Relaxed structures: BiSbO2Se

Biaxial strain was applied to BiSbO2Se in the (001) plane. Positive strain is tensile. Indices refer to the conventional cell of the ordered crystal (Cmmm). On the tetragonal axes of the simpler crystal in which Sb and Bi aren't told apart, (001) is of the type {110}. The atoms and the rest of the lattice relaxed, so that the only stress is the imposed one.

BiSbO2Se (Cmmm), relaxed in r2SCAN (VASP):
{"group": "Cmmm", "cell": {"a": 5.404, "b": 12.161, "c": 5.436}, "sites": [["Bi", "4j", 0, 0.1413, 0.5], ["O", "8m", 0.25, 0.25, 0.2385], ["Sb", "4i", 0, 0.3453, 0], ["Se", "2a", 0, 0, 0], ["Se", "2c", 0, 0.5, 0.5]]}

BiSbO2Se (Cmmm), relaxed in PBEsol (GPAW):
{"group": "Cmmm", "cell": {"a": 5.383, "b": 11.97, "c": 5.406}, "sites": [["Bi", "4j", 0, 0.141, 0.5], ["O", "8m", 0.25, 0.25, 0.2397], ["Sb", "4i", 0, 0.3487, 0], ["Se", "2a", 0, 0, 0], ["Se", "2c", 0, 0.5, 0.5]]}

BiSbO2Se (Cmmm), relaxed in MS1 (VASP):
{"group": "Cmmm", "cell": {"a": 5.411, "b": 12.134, "c": 5.44}, "sites": [["Bi", "4j", 0, 0.1407, 0.5], ["O", "8m", 0.25, 0.25, 0.2389], ["Sb", "4i", 0, 0.347, 0], ["Se", "2a", 0, 0, 0], ["Se", "2c", 0, 0.5, 0.5]]}

BiSbO2Se (Cmmm), -0.75% biaxial strain in the (001) plane, relaxed in r2SCAN (VASP):
{"group": "Cmmm", "cell": {"a": 5.364, "b": 12.069, "c": 5.457}, "sites": [["Bi", "4j", 0, 0.1411, 0.5], ["O", "8m", 0.25, 0.25, 0.2381], ["Sb", "4i", 0, 0.3462, 0], ["Se", "2a", 0, 0, 0], ["Se", "2c", 0, 0.5, 0.5]]}

BiSbO2Se (Cmmm), -0.75% biaxial strain in the (001) plane, relaxed in PBEsol (GPAW):
{"group": "Cmmm", "cell": {"a": 5.342, "b": 11.881, "c": 5.429}, "sites": [["Bi", "4j", 0, 0.1408, 0.5], ["O", "8m", 0.25, 0.25, 0.2391], ["Sb", "4i", 0, 0.3495, 0], ["Se", "2a", 0, 0, 0], ["Se", "2c", 0, 0.5, 0.5]]}

BiSbO2Se (Cmmm), -0.75% biaxial strain in the (001) plane, relaxed in MS1 (VASP):
{"group": "Cmmm", "cell": {"a": 5.37, "b": 12.044, "c": 5.461}, "sites": [["Bi", "4j", 0, 0.1406, 0.5], ["O", "8m", 0.25, 0.25, 0.2385], ["Sb", "4i", 0, 0.348, 0], ["Se", "2a", 0, 0, 0], ["Se", "2c", 0, 0.5, 0.5]]}

BiSbO2Se (Cmmm), -1.5% biaxial strain in the (001) plane, relaxed in r2SCAN (VASP):
{"group": "Cmmm", "cell": {"a": 5.323, "b": 11.978, "c": 5.478}, "sites": [["Bi", "4j", 0, 0.141, 0.5], ["O", "8m", 0.25, 0.25, 0.2376], ["Sb", "4i", 0, 0.3471, 0], ["Se", "2a", 0, 0, 0], ["Se", "2c", 0, 0.5, 0.5]]}

BiSbO2Se (Cmmm), -1.5% biaxial strain in the (001) plane, relaxed in PBEsol (GPAW):
{"group": "Cmmm", "cell": {"a": 5.302, "b": 11.791, "c": 5.451}, "sites": [["Bi", "4j", 0, 0.1406, 0.5], ["O", "8m", 0.25, 0.25, 0.2386], ["Sb", "4i", 0, 0.3504, 0], ["Se", "2a", 0, 0, 0], ["Se", "2c", 0, 0.5, 0.5]]}

BiSbO2Se (Cmmm), -1.5% biaxial strain in the (001) plane, relaxed in MS1 (VASP):
{"group": "Cmmm", "cell": {"a": 5.329, "b": 11.953, "c": 5.485}, "sites": [["Bi", "4j", 0, 0.1404, 0.5], ["O", "8m", 0.25, 0.25, 0.2378], ["Sb", "4i", 0, 0.3489, 0], ["Se", "2a", 0, 0, 0], ["Se", "2c", 0, 0.5, 0.5]]}

BiSbO2Se (Cmmm), -2.25% biaxial strain in the (001) plane, relaxed in r2SCAN (VASP):
{"group": "Cmmm", "cell": {"a": 5.283, "b": 11.887, "c": 5.5}, "sites": [["Bi", "4j", 0, 0.1409, 0.5], ["O", "8m", 0.25, 0.25, 0.2372], ["Sb", "4i", 0, 0.348, 0], ["Se", "2a", 0, 0, 0], ["Se", "2c", 0, 0.5, 0.5]]}

BiSbO2Se (Cmmm), -2.25% biaxial strain in the (001) plane, relaxed in PBEsol (GPAW):
{"group": "Cmmm", "cell": {"a": 5.261, "b": 11.701, "c": 5.474}, "sites": [["Bi", "4j", 0, 0.1405, 0.5], ["O", "8m", 0.25, 0.25, 0.2382], ["Sb", "4i", 0, 0.3513, 0], ["Se", "2a", 0, 0, 0], ["Se", "2c", 0, 0.5, 0.5]]}

BiSbO2Se (Cmmm), -2.25% biaxial strain in the (001) plane, relaxed in MS1 (VASP):
{"group": "Cmmm", "cell": {"a": 5.289, "b": 11.862, "c": 5.507}, "sites": [["Bi", "4j", 0, 0.1403, 0.5], ["O", "8m", 0.25, 0.25, 0.2374], ["Sb", "4i", 0, 0.3498, 0], ["Se", "2a", 0, 0, 0], ["Se", "2c", 0, 0.5, 0.5]]}

BiSbO2Se (Cmmm), -2.25% biaxial strain in the (001) plane, other dimensions held, relaxed in r2SCAN (VASP):
{"group": "Cmmm", "cell": {"a": 5.283, "b": 11.887, "c": 5.436}, "sites": [["Bi", "4j", 0, 0.1403, 0.5], ["O", "8m", 0.25, 0.25, 0.2378], ["Sb", "4i", 0, 0.3485, 0], ["Se", "2a", 0, 0, 0], ["Se", "2c", 0, 0.5, 0.5]]}

BiSbO2Se (Cmmm), -2.25% biaxial strain in the (001) plane, other dimensions held, relaxed in PBEsol (GPAW):
{"group": "Cmmm", "cell": {"a": 5.261, "b": 11.701, "c": 5.406}, "sites": [["Bi", "4j", 0, 0.1399, 0.5], ["O", "8m", 0.25, 0.25, 0.2388], ["Sb", "4i", 0, 0.3518, 0], ["Se", "2a", 0, 0, 0], ["Se", "2c", 0, 0.5, 0.5]]}

BiSbO2Se (Cmmm), -2.25% biaxial strain in the (001) plane, other dimensions held, relaxed in MS1 (VASP):
{"group": "Cmmm", "cell": {"a": 5.289, "b": 11.862, "c": 5.44}, "sites": [["Bi", "4j", 0, 0.1397, 0.5], ["O", "8m", 0.25, 0.25, 0.238], ["Sb", "4i", 0, 0.3503, 0], ["Se", "2a", 0, 0, 0], ["Se", "2c", 0, 0.5, 0.5]]}
